Relaxed structures: WMo2ReS8

A uniaxial stress strained WMo2ReS8 along [001]. Positive strain is tensile. Indices refer to the conventional cell of the ordered crystal (Pmm2). The atoms and the rest of the lattice relaxed, so that the only stress is the imposed one.

WMo2ReS8 (Pmm2), relaxed in PBE+D3(BJ) (VASP):
{"group": "Pmm2", "cell": {"a": 3.137, "b": 12.067, "c": 5.456}, "sites": [["Mo", "1b", 0, 0.5, 0.3336], ["Mo", "1c", 0.5, 0, 0.1841], ["Re", "1a", 0, 0, 0.6474], ["S", "2g", 0, 0.1349, 0.3313], ["S", "2g", 0, 0.3696, 0.6675], ["S", "2h", 0.5, 0.1254, 0.8337], ["S", "2h", 0.5, 0.3696, 0.1673], ["W", "1d", 0.5, 0.5, 0.8352]]}

WMo2ReS8 (Pmm2), -1.5% uniaxial strain along [001], relaxed in PBE+D3(BJ) (VASP):
{"group": "Pmm2", "cell": {"a": 3.147, "b": 12.092, "c": 5.374}, "sites": [["Mo", "1b", 0, 0.5, 0.3344], ["Mo", "1c", 0.5, 0, 0.1824], ["Re", "1a", 0, 0, 0.648], ["S", "2g", 0, 0.1351, 0.3295], ["S", "2g", 0, 0.3693, 0.6691], ["S", "2h", 0.5, 0.1261, 0.8319], ["S", "2h", 0.5, 0.3693, 0.1692], ["W", "1d", 0.5, 0.5, 0.8356]]}

WMo2ReS8 (Pmm2), -0.75% uniaxial strain along [001], relaxed in PBE+D3(BJ) (VASP):
{"group": "Pmm2", "cell": {"a": 3.142, "b": 12.08, "c": 5.415}, "sites": [["Mo", "1b", 0, 0.5, 0.3341], ["Mo", "1c", 0.5, 0, 0.1832], ["Re", "1a", 0, 0, 0.6476], ["S", "2g", 0, 0.135, 0.3303], ["S", "2g", 0, 0.3694, 0.6684], ["S", "2h", 0.5, 0.1258, 0.8327], ["S", "2h", 0.5, 0.3694, 0.1683], ["W", "1d", 0.5, 0.5, 0.8355]]}

WMo2ReS8 (Pmm2), +0.75% uniaxial strain along [001], relaxed in PBE+D3(BJ) (VASP):
{"group": "Pmm2", "cell": {"a": 3.132, "b": 12.056, "c": 5.497}, "sites": [["Mo", "1b", 0, 0.5, 0.3333], ["Mo", "1c", 0.5, 0, 0.1848], ["Re", "1a", 0, 0, 0.6471], ["S", "2g", 0, 0.1347, 0.3322], ["S", "2g", 0, 0.3697, 0.6668], ["S", "2h", 0.5, 0.1251, 0.8344], ["S", "2h", 0.5, 0.3697, 0.1665], ["W", "1d", 0.5, 0.5, 0.8351]]}

WMo2ReS8 (Pmm2), +1.5% uniaxial strain along [001], relaxed in PBE+D3(BJ) (VASP):
{"group": "Pmm2", "cell": {"a": 3.127, "b": 12.043, "c": 5.538}, "sites": [["Mo", "1b", 0, 0.5, 0.333], ["Mo", "1c", 0.5, 0, 0.1854], ["Re", "1a", 0, 0, 0.6469], ["S", "2g", 0, 0.1345, 0.333], ["S", "2g", 0, 0.3699, 0.6661], ["S", "2h", 0.5, 0.1247, 0.8351], ["S", "2h", 0.5, 0.3699, 0.1657], ["W", "1d", 0.5, 0.5, 0.8349]]}

WMo2ReS8 (Pmm2), +1.5% uniaxial strain along [001], other dimensions held, relaxed in PBE+D3(BJ) (VASP):
{"group": "Pmm2", "cell": {"a": 3.137, "b": 12.068, "c": 5.538}, "sites": [["Mo", "1b", 0, 0.5, 0.333], ["Mo", "1c", 0.5, 0, 0.1852], ["Re", "1a", 0, 0, 0.6471], ["S", "2g", 0, 0.134, 0.3329], ["S", "2g", 0, 0.3703, 0.6663], ["S", "2h", 0.5, 0.1243, 0.8348], ["S", "2h", 0.5, 0.3702, 0.1659], ["W", "1d", 0.5, 0.5, 0.8349]]}
